Relaxed structures: HfV2Rh9

Biaxial strain was applied to HfV2Rh9 in the (0001) plane. Positive strain is tensile. Indices refer to the conventional cell of the ordered crystal (P-3m1). On the cubic axes of the simpler crystal in which Hf and V aren't told apart, (0001) is of the type {111}. The atoms and the rest of the lattice relaxed, so that the only stress is the imposed one.

HfV2Rh9 (P-3m1), -0.8% biaxial strain in the (0001) plane, relaxed in r2SCAN:
{"group": "P-3m1", "cell": {"a": 5.365, "c": 6.643}, "sites": [["Hf", "1a", 0, 0, 0], ["Rh", "3e", 0, 0.5, 0], ["Rh", "6i", 0.1698, 0.3397, 0.3409], ["V", "2d", "1/3", "2/3", 0.6704]]}

HfV2Rh9 (P-3m1), -0.8% biaxial strain in the (0001) plane, relaxed in PBEsol:
{"group": "P-3m1", "cell": {"a": 5.338, "c": 6.607}, "sites": [["Hf", "1a", 0, 0, 0], ["Rh", "3e", 0, 0.5, 0], ["Rh", "6i", 0.1698, 0.3395, 0.3408], ["V", "2d", "1/3", "2/3", 0.6699]]}

HfV2Rh9 (P-3m1), -0.8% biaxial strain in the (0001) plane, relaxed in HSE06:
{"group": "P-3m1", "cell": {"a": 5.341, "c": 6.608}, "sites": [["Hf", "1a", 0, 0, 0], ["Rh", "3e", 0, 0.5, 0], ["Rh", "6i", 0.17, 0.3401, 0.6588], ["V", "2d", "1/3", "2/3", 0.3304]]}

HfV2Rh9 (P-3m1), +0.8% biaxial strain in the (0001) plane, relaxed in r2SCAN:
{"group": "P-3m1", "cell": {"a": 5.452, "c": 6.587}, "sites": [["Hf", "1a", 0, 0, 0], ["Rh", "3e", 0, 0.5, 0], ["Rh", "6i", 0.1704, 0.3409, 0.659], ["V", "2d", "1/3", "2/3", 0.3298]]}

HfV2Rh9 (P-3m1), +0.8% biaxial strain in the (0001) plane, relaxed in PBEsol:
{"group": "P-3m1", "cell": {"a": 5.424, "c": 6.554}, "sites": [["Hf", "1a", 0, 0, 0], ["Rh", "3e", 0, 0.5, 0], ["Rh", "6i", 0.1704, 0.3407, 0.6591], ["V", "2d", "1/3", "2/3", 0.3303]]}

HfV2Rh9 (P-3m1), +0.8% biaxial strain in the (0001) plane, relaxed in HSE06:
{"group": "P-3m1", "cell": {"a": 5.427, "c": 6.553}, "sites": [["Hf", "1a", 0, 0, 0], ["Rh", "3e", 0, 0.5, 0], ["Rh", "6i", 0.1707, 0.3414, 0.3415], ["V", "2d", "1/3", "2/3", 0.6694]]}

HfV2Rh9 (P-3m1), +1.6% biaxial strain in the (0001) plane, relaxed in r2SCAN:
{"group": "P-3m1", "cell": {"a": 5.495, "c": 6.559}, "sites": [["Hf", "1a", 0, 0, 0], ["Rh", "3e", 0, 0.5, 0], ["Rh", "6i", 0.1708, 0.3416, 0.6588], ["V", "2d", "1/3", "2/3", 0.3298]]}

HfV2Rh9 (P-3m1), +1.6% biaxial strain in the (0001) plane, relaxed in PBEsol:
{"group": "P-3m1", "cell": {"a": 5.467, "c": 6.527}, "sites": [["Hf", "1a", 0, 0, 0], ["Rh", "3e", 0, 0.5, 0], ["Rh", "6i", 0.1707, 0.3414, 0.341], ["V", "2d", "1/3", "2/3", 0.6697]]}

HfV2Rh9 (P-3m1), +1.6% biaxial strain in the (0001) plane, relaxed in HSE06:
{"group": "P-3m1", "cell": {"a": 5.47, "c": 6.526}, "sites": [["Hf", "1a", 0, 0, 0], ["Rh", "3e", 0, 0.5, 0], ["Rh", "6i", 0.1711, 0.3422, 0.3417], ["V", "2d", "1/3", "2/3", 0.6694]]}

HfV2Rh9 (P-3m1), +1.6% biaxial strain in the (0001) plane, other dimensions held, relaxed in r2SCAN:
{"group": "P-3m1", "cell": {"a": 5.495, "c": 6.615}, "sites": [["Hf", "1a", 0, 0, 0], ["Rh", "3e", 0, 0.5, 0], ["Rh", "6i", 0.1707, 0.3413, 0.6587], ["V", "2d", "1/3", "2/3", 0.3298]]}

HfV2Rh9 (P-3m1), +1.6% biaxial strain in the (0001) plane, other dimensions held, relaxed in PBEsol:
{"group": "P-3m1", "cell": {"a": 5.467, "c": 6.581}, "sites": [["Hf", "1a", 0, 0, 0], ["Rh", "3e", 0, 0.5, 0], ["Rh", "6i", 0.1706, 0.3412, 0.3411], ["V", "2d", "1/3", "2/3", 0.6697]]}

HfV2Rh9 (P-3m1), +1.6% biaxial strain in the (0001) plane, other dimensions held, relaxed in HSE06:
{"group": "P-3m1", "cell": {"a": 5.47, "c": 6.581}, "sites": [["Hf", "1a", 0, 0, 0], ["Rh", "3e", 0, 0.5, 0], ["Rh", "6i", 0.171, 0.3419, 0.3418], ["V", "2d", "1/3", "2/3", 0.6693]]}
